Relaxed structures: AsP3

In AsP3, a fraction x of the As atoms was replaced by Sb. Every composition used one cell of 8 atoms with 2 of these sites, and the atoms and the lattice relaxed.

AsP3 (R3), relaxed in r2SCAN+D4 (our DFT code):
{"group": "R3", "cell": {"a": 7.88, "c": 4.519}, "sites": [["As", "3a", 0, 0, 0.9956], ["P", "9b", 0.1323, 0.7676, 0.419]]}

SbAsP6 (R3), relaxed in r2SCAN+D4 (our DFT code):
{"group": "R3", "cell": {"a": 8.152, "c": 8.977}, "sites": [["As", "3a", 0, 0, 0.506], ["P", "9b", 0.1208, 0.3585, 0.7948], ["P", "9b", 0.1367, 0.37, 0.2917], ["Sb", "3a", 0, 0, 0.9818]]}

SbAsP6 (R3), relaxed in LDA (CP2K):
{"group": "R3", "cell": {"a": 8.05, "c": 8.696}, "sites": [["As", "3a", 0, 0, 0.498], ["P", "9b", 0.1247, 0.3555, 0.7974], ["P", "9b", 0.1399, 0.3664, 0.2939], ["Sb", "3a", 0, 0, 0.9756]]}

SbP3 (R3), relaxed in r2SCAN+D4 (our DFT code):
{"group": "R3", "cell": {"a": 8.406, "c": 4.433}, "sites": [["P", "9b", 0.1258, 0.7628, 0.407], ["Sb", "3a", 0, 0, 0.0315]]}
